Computed properties of Sn2PbSi2 (R3m)

This crystal was modelled from Sn2GeSi2 (R3m; itself made from Sn by substitution) by replacing Ge by Pb.

We optimised the atoms and lattice with plane-wave PBEsol in VASP, keeping the symmetry. For comparison we relaxed it with the machine-learned potential SevenNet-0.

Computing times, on virtual CPUs of a shared server
Method | k-points | One run
PBEsol (VASP) | 9×9×9 | 2.9 min on 8 CPUs
r2SCAN (VASP) | 9×9×9 | 4.8 min on 16 CPUs
SevenNet-0 | n/a | under 1 s on 1 CPU
One run is the wall time to compute the 10-atom cell from scratch, at fixed geometry with those k-points, plus any analysis of its bands, orbitals and charges, which differs between methods.

The density of states is a broadened average over interpolated bands, and can be 20% or more from the value at the Fermi level itself.

Property | Method and value
Formation energy (eV/atom) | PBEsol gives 0.247, SevenNet-0 gives 0.283
Volume per atom (Å³) | PBEsol gives 29.47, SevenNet-0 gives 30.72
Bulk modulus (GPa) | SevenNet-0 gives 48
Density of states at E_F (states/eV per atom) | PBEsol gives 0.11

It has no band gap in PBEsol.

At 0 K, SevenNet-0 finds a vibration that is very soft or unstable. In PBEsol it is unstable against its elements.

The crystal is trigonal (R3m). Its primitive cell in fractional coordinates:
a, b, c = 4.343, 4.343, 18.214 Å; α, β, γ = 96.85°, 90°, 120°
Si 0.9501 0.9001 0.8502
Si 0.4962 0.9924 0.4886
Si 0.0995 0.1989 0.2984
Si 0.7028 0.4056 0.1084
Pb 0.3004 0.6008 0.9011
Pb 0.5454 0.0908 0.6362
Sn 0.9027 0.8053 0.708
Sn 0.1477 0.2953 0.443
Sn 0.751 0.502 0.253
Sn 0.3544 0.7087 0.0631